Relaxed structures: CoCuIn

In CoCuIn at 8 GPa, every In atom was replaced by Al, Ag or Sn. Each began in the structure of CoCuIn, and the atoms and the lattice relaxed at 8 GPa within its symmetry.

CoCuIn (I4mm), at 8 GPa, relaxed in N12 (VASP):
{"group": "I4mm", "cell": {"a": 3.001, "c": 8.745}, "sites": [["Co", "2a", 0, 0, 0.0101], ["Cu", "2a", 0, 0, 0.6533], ["In", "2a", 0, 0, 0.3367]]}

CoCuIn (I4mm), at 8 GPa, relaxed in r2SCAN+rVV10 (our DFT code):
{"group": "I4mm", "cell": {"a": 2.979, "c": 8.811}, "sites": [["Co", "2a", 0, 0, 0.011], ["Cu", "2a", 0, 0, 0.6532], ["In", "2a", 0, 0, 0.3359]]}

CoCuAl (I4mm), at 8 GPa, relaxed in r2SCAN (our DFT code):
{"group": "I4mm", "cell": {"a": 2.801, "c": 8.482}, "sites": [["Al", "2a", 0, 0, 0.3397], ["Co", "2a", 0, 0, 0.9951], ["Cu", "2a", 0, 0, 0.6652]]}

CoCuAl (I4mm), at 8 GPa, relaxed in PBEsol (our DFT code):
{"group": "I4mm", "cell": {"a": 2.796, "c": 8.479}, "sites": [["Al", "2a", 0, 0, 0.3396], ["Co", "2a", 0, 0, 0.9953], ["Cu", "2a", 0, 0, 0.665]]}

CoCuAl (I4mm), at 8 GPa, relaxed in N12 (VASP):
{"group": "I4mm", "cell": {"a": 2.811, "c": 8.35}, "sites": [["Al", "2a", 0, 0, 0.3375], ["Co", "2a", 0, 0, 0.9983], ["Cu", "2a", 0, 0, 0.6642]]}

CoCuAl (I4mm), at 8 GPa, relaxed in r2SCAN+rVV10 (our DFT code):
{"group": "I4mm", "cell": {"a": 2.795, "c": 8.46}, "sites": [["Al", "2a", 0, 0, 0.3395], ["Co", "2a", 0, 0, 0.9953], ["Cu", "2a", 0, 0, 0.6652]]}

CoCuAl (I4mm), at 8 GPa, relaxed in HSE06 (our DFT code):
{"group": "I4mm", "cell": {"a": 2.813, "c": 8.451}, "sites": [["Al", "2a", 0, 0, 0.3427], ["Co", "2a", 0, 0, 0.9918], ["Cu", "2a", 0, 0, 0.6655]]}

CoCuAg (I4mm), at 8 GPa, spin-polarized, relaxed in r2SCAN (our DFT code):
{"group": "I4mm", "cell": {"a": 2.607, "c": 11.224}, "sites": [["Ag", "2a", 0, 0, 0.3324], ["Co", "2a", 0, 0, 0.0101], ["Cu", "2a", 0, 0, 0.6575]]}

CoCuAg (I4mm), at 8 GPa, spin-polarized, relaxed in PBEsol (our DFT code):
{"group": "I4mm", "cell": {"a": 2.602, "c": 10.942}, "sites": [["Ag", "2a", 0, 0, 0.3332], ["Co", "2a", 0, 0, 0.0103], ["Cu", "2a", 0, 0, 0.6565]]}

CoCuAg (I4mm), at 8 GPa, spin-polarized, relaxed in N12 (VASP):
{"group": "I4mm", "cell": {"a": 2.615, "c": 10.949}, "sites": [["Ag", "2a", 0, 0, 0.3334], ["Co", "2a", 0, 0, 0.0104], ["Cu", "2a", 0, 0, 0.6561]]}

CoCuAg (I4mm), at 8 GPa, spin-polarized, relaxed in r2SCAN+rVV10 (our DFT code):
{"group": "I4mm", "cell": {"a": 2.598, "c": 11.164}, "sites": [["Ag", "2a", 0, 0, 0.3324], ["Co", "2a", 0, 0, 0.01], ["Cu", "2a", 0, 0, 0.6576]]}

CoCuAg (I4mm), at 8 GPa, spin-polarized, relaxed in HSE06 (our DFT code):
{"group": "I4mm", "cell": {"a": 2.666, "c": 11.307}, "sites": [["Ag", "2a", 0, 0, 0.3316], ["Co", "2a", 0, 0, 0.0084], ["Cu", "2a", 0, 0, 0.66]]}

CoCuSn (I4mm), at 8 GPa, spin-polarized, relaxed in r2SCAN (our DFT code):
{"group": "I4mm", "cell": {"a": 3.199, "c": 7.954}, "sites": [["Co", "2a", 0, 0, 0.0044], ["Cu", "2a", 0, 0, 0.6596], ["Sn", "2a", 0, 0, 0.3359]]}

CoCuSn (I4mm), at 8 GPa, spin-polarized, relaxed in N12 (VASP):
{"group": "I4mm", "cell": {"a": 3.184, "c": 7.925}, "sites": [["Co", "2a", 0, 0, 0.0039], ["Cu", "2a", 0, 0, 0.6599], ["Sn", "2a", 0, 0, 0.3362]]}

CoCuSn (I4mm), at 8 GPa, spin-polarized, relaxed in r2SCAN+rVV10 (our DFT code):
{"group": "I4mm", "cell": {"a": 3.182, "c": 7.946}, "sites": [["Co", "2a", 0, 0, 0.0045], ["Cu", "2a", 0, 0, 0.6596], ["Sn", "2a", 0, 0, 0.3358]]}

CoCuSn (I4mm), at 8 GPa, spin-polarized, relaxed in HSE06 (our DFT code) (doubtful):
{"group": "I4mm", "cell": {"a": 3.322, "c": 8.154}, "sites": [["Co", "2a", 0, 0, 0.0083], ["Cu", "2a", 0, 0, 0.6563], ["Sn", "2a", 0, 0, 0.3354]]}
